Monoclinic TaW2Ge3Si3 from first principles

This crystal was derived from VW2Ge3Si3 (Cm; itself made from WSi2 by substitution) by replacing V by Ta.

Method
We optimised the atoms and lattice with plane-wave PBEsol, keeping the symmetry. For comparison we relaxed it with the machine-learned potential PET-OMAD-S.

Computing times, on virtual CPUs of a shared Intel Xeon (Granite Rapids) server
Method | k-points | One run
PBEsol | 11×11×11 | 2.3 min on 6 CPUs
r2SCAN+SOC | 11×11×11 | 8 min on 8 CPUs
PET-OMAD-S | n/a | under 1 s on 1 CPU
One run is the wall time to compute the 9-atom cell from scratch, at fixed geometry with those k-points, plus any analysis of its bands, orbitals and charges, which differs between methods.

The density of states is a broadened average over interpolated bands, and can be 20% or more from the value at the Fermi level itself.

Structure
data_TaW2Ge3Si3
_symmetry_space_group_name_H-M 'Cm'
_symmetry_Int_Tables_number 8
_cell_length_a 12.734
_cell_length_b 3.268
_cell_length_c 8.092
_cell_angle_alpha 90
_cell_angle_beta 129.43
_cell_angle_gamma 90
loop_
_atom_site_label
_atom_site_fract_x
_atom_site_fract_y
_atom_site_fract_z
Si1 0.9999 0 0.6632
Si2 0.9966 0 0.3367
Si3 0.6633 0 0.9993
Ta1 0.6642 0 0.6657
Ge1 0.3357 0 0.0042
Ge2 0.3382 0 0.671
Ge3 0.6635 0 0.3272
W1 0.0028 0 0.9992
W2 0.3358 0 0.3335

Properties
Property | Method and value
Formation energy (eV/atom) | PBEsol gives −0.278, PET-OMAD-S gives −0.267
Volume per atom (Å³) | PBEsol gives 14.45, PET-OMAD-S gives 14.46
Bulk modulus (GPa) | PET-OMAD-S gives 186
Density of states at E_F (states/eV per atom) | PBEsol gives 0.25

It has no band gap in PBEsol, and the states at the Fermi level are mainly W d and Ta d.

Stability
At 0 K, PET-OMAD-S finds no imaginary vibration in a supercell of 18 atoms.